Relaxed structures: Ag6InSn

Biaxial strain was applied to Ag6InSn in the (100) plane. Positive strain is tensile. Indices refer to the conventional cell of the ordered crystal (Pmm2). On the hexagonal axes of the simpler crystal in which In and Sn aren't told apart, (100) is of the type {11-20}. The atoms and the rest of the lattice relaxed, so that the only stress is the imposed one.

Ag6InSn (Pmm2), relaxed in r2SCAN (our DFT code):
{"group": "Pmm2", "cell": {"a": 3.019, "b": 9.503, "c": 5.344}, "sites": [["Ag", "1b", 0, 0.5, 0.9946], ["Ag", "1d", 0.5, 0.5, 0.4984], ["Ag", "2g", 0, 0.2595, 0.6659], ["Ag", "2h", 0.5, 0.2619, 0.1706], ["In", "1c", 0.5, 0, 0.5003], ["Sn", "1a", 0, 0, 0.0003]]}

Ag6InSn (Pmm2), relaxed in r2SCAN+D3(BJ)+SOC (our DFT code):
{"group": "Pmm2", "cell": {"a": 3.002, "b": 9.453, "c": 5.258}, "sites": [["Ag", "1b", 0, 0.5, 0.9967], ["Ag", "1d", 0.5, 0.5, 0.5003], ["Ag", "2g", 0, 0.2589, 0.666], ["Ag", "2h", 0.5, 0.2613, 0.1701], ["In", "1c", 0.5, 0, 0.4988], ["Sn", "1a", 0, 0, 0.9989]]}

Ag6InSn (Pmm2), relaxed in LDA (CP2K):
{"group": "Pmm2", "cell": {"a": 2.966, "b": 9.346, "c": 5.195}, "sites": [["Ag", "1b", 0, 0.5, 0.9964], ["Ag", "1d", 0.5, 0.5, 0.5003], ["Ag", "2g", 0, 0.2585, 0.6659], ["Ag", "2h", 0.5, 0.2611, 0.17], ["In", "1c", 0.5, 0, 0.499], ["Sn", "1a", 0, 0, 0.9992]]}

Ag6InSn (Pmm2), +0.5% biaxial strain in the (100) plane, relaxed in r2SCAN (our DFT code):
{"group": "Pmm2", "cell": {"a": 3.004, "b": 9.54, "c": 5.381}, "sites": [["Ag", "1b", 0, 0.5, 0.9924], ["Ag", "1d", 0.5, 0.5, 0.4963], ["Ag", "2g", 0, 0.2596, 0.6664], ["Ag", "2h", 0.5, 0.2622, 0.1713], ["In", "1c", 0.5, 0, 0.5013], ["Sn", "1a", 0, 0, 0.0015]]}

Ag6InSn (Pmm2), +0.5% biaxial strain in the (100) plane, relaxed in PBE (our DFT code):
{"group": "Pmm2", "cell": {"a": 3.039, "b": 9.627, "c": 5.446}, "sites": [["Ag", "1b", 0, 0.5, 0.9931], ["Ag", "1d", 0.5, 0.5, 0.4962], ["Ag", "2g", 0, 0.2594, 0.6669], ["Ag", "2h", 0.5, 0.2615, 0.171], ["In", "1c", 0.5, 0, 0.5008], ["Sn", "1a", 0, 0, 0.0008]]}

Ag6InSn (Pmm2), +0.5% biaxial strain in the (100) plane, relaxed in LDA (CP2K):
{"group": "Pmm2", "cell": {"a": 2.953, "b": 9.391, "c": 5.221}, "sites": [["Ag", "1b", 0, 0.5, 0.9949], ["Ag", "1d", 0.5, 0.5, 0.4985], ["Ag", "2g", 0, 0.2588, 0.6665], ["Ag", "2h", 0.5, 0.2614, 0.1705], ["In", "1c", 0.5, 0, 0.4996], ["Sn", "1a", 0, 0, 0.9998]]}

Ag6InSn (Pmm2), +1% biaxial strain in the (100) plane, relaxed in r2SCAN (our DFT code):
{"group": "Pmm2", "cell": {"a": 2.991, "b": 9.588, "c": 5.408}, "sites": [["Ag", "1b", 0, 0.5, 0.9906], ["Ag", "1d", 0.5, 0.5, 0.4946], ["Ag", "2g", 0, 0.26, 0.6668], ["Ag", "2h", 0.5, 0.2626, 0.1716], ["In", "1c", 0.5, 0, 0.5022], ["Sn", "1a", 0, 0, 0.0025]]}

Ag6InSn (Pmm2), +1% biaxial strain in the (100) plane, relaxed in PBE (our DFT code):
{"group": "Pmm2", "cell": {"a": 3.027, "b": 9.675, "c": 5.473}, "sites": [["Ag", "1b", 0, 0.5, 0.9917], ["Ag", "1d", 0.5, 0.5, 0.4948], ["Ag", "2g", 0, 0.2598, 0.6674], ["Ag", "2h", 0.5, 0.2619, 0.1714], ["In", "1c", 0.5, 0, 0.5012], ["Sn", "1a", 0, 0, 0.0014]]}

Ag6InSn (Pmm2), +1% biaxial strain in the (100) plane, relaxed in LDA (CP2K):
{"group": "Pmm2", "cell": {"a": 2.939, "b": 9.438, "c": 5.247}, "sites": [["Ag", "1b", 0, 0.5, 0.9932], ["Ag", "1d", 0.5, 0.5, 0.4968], ["Ag", "2g", 0, 0.2591, 0.6669], ["Ag", "2h", 0.5, 0.2618, 0.171], ["In", "1c", 0.5, 0, 0.5003], ["Sn", "1a", 0, 0, 0.0005]]}

Ag6InSn (Pmm2), +1.5% biaxial strain in the (100) plane, relaxed in r2SCAN (our DFT code):
{"group": "Pmm2", "cell": {"a": 2.978, "b": 9.635, "c": 5.435}, "sites": [["Ag", "1b", 0, 0.5, 0.9889], ["Ag", "1d", 0.5, 0.5, 0.4928], ["Ag", "2g", 0, 0.2604, 0.6671], ["Ag", "2h", 0.5, 0.263, 0.1717], ["In", "1c", 0.5, 0, 0.5035], ["Sn", "1a", 0, 0, 0.0038]]}

Ag6InSn (Pmm2), +1.5% biaxial strain in the (100) plane, relaxed in PBE (our DFT code):
{"group": "Pmm2", "cell": {"a": 3.015, "b": 9.723, "c": 5.5}, "sites": [["Ag", "1b", 0, 0.5, 0.9903], ["Ag", "1d", 0.5, 0.5, 0.4933], ["Ag", "2g", 0, 0.2602, 0.6679], ["Ag", "2h", 0.5, 0.2622, 0.1717], ["In", "1c", 0.5, 0, 0.5019], ["Sn", "1a", 0, 0, 0.0021]]}

Ag6InSn (Pmm2), +1.5% biaxial strain in the (100) plane, relaxed in r2SCAN+D3(BJ)+SOC (our DFT code):
{"group": "Pmm2", "cell": {"a": 2.962, "b": 9.595, "c": 5.337}, "sites": [["Ag", "1b", 0, 0.5, 0.9914], ["Ag", "1d", 0.5, 0.5, 0.4948], ["Ag", "2g", 0, 0.2598, 0.6672], ["Ag", "2h", 0.5, 0.2624, 0.1712], ["In", "1c", 0.5, 0, 0.5016], ["Sn", "1a", 0, 0, 0.0019]]}

Ag6InSn (Pmm2), +1.5% biaxial strain in the (100) plane, relaxed in LDA (CP2K):
{"group": "Pmm2", "cell": {"a": 2.925, "b": 9.484, "c": 5.273}, "sites": [["Ag", "1b", 0, 0.5, 0.9914], ["Ag", "1d", 0.5, 0.5, 0.4953], ["Ag", "2g", 0, 0.2595, 0.6672], ["Ag", "2h", 0.5, 0.2623, 0.1713], ["In", "1c", 0.5, 0, 0.5014], ["Sn", "1a", 0, 0, 0.0017]]}

Ag6InSn (Pmm2), +1.5% biaxial strain in the (100) plane, other dimensions held, relaxed in r2SCAN (our DFT code):
{"group": "Pmm2", "cell": {"a": 3.018, "b": 9.635, "c": 5.435}, "sites": [["Ag", "1b", 0, 0.5, 0.9912], ["Ag", "1d", 0.5, 0.5, 0.4954], ["Ag", "2g", 0, 0.2607, 0.6661], ["Ag", "2h", 0.5, 0.2633, 0.1713], ["In", "1c", 0.5, 0, 0.5025], ["Sn", "1a", 0, 0, 0.0027]]}

Ag6InSn (Pmm2), +1.5% biaxial strain in the (100) plane, other dimensions held, relaxed in PBE (our DFT code):
{"group": "Pmm2", "cell": {"a": 3.053, "b": 9.723, "c": 5.5}, "sites": [["Ag", "1b", 0, 0.5, 0.9922], ["Ag", "1d", 0.5, 0.5, 0.4954], ["Ag", "2g", 0, 0.2604, 0.6669], ["Ag", "2h", 0.5, 0.2625, 0.1711], ["In", "1c", 0.5, 0, 0.5016], ["Sn", "1a", 0, 0, 0.0017]]}

Ag6InSn (Pmm2), +1.5% biaxial strain in the (100) plane, other dimensions held, relaxed in LDA (CP2K):
{"group": "Pmm2", "cell": {"a": 2.966, "b": 9.484, "c": 5.273}, "sites": [["Ag", "1b", 0, 0.5, 0.9937], ["Ag", "1d", 0.5, 0.5, 0.4978], ["Ag", "2g", 0, 0.2598, 0.6663], ["Ag", "2h", 0.5, 0.2625, 0.1707], ["In", "1c", 0.5, 0, 0.5005], ["Sn", "1a", 0, 0, 0.0007]]}
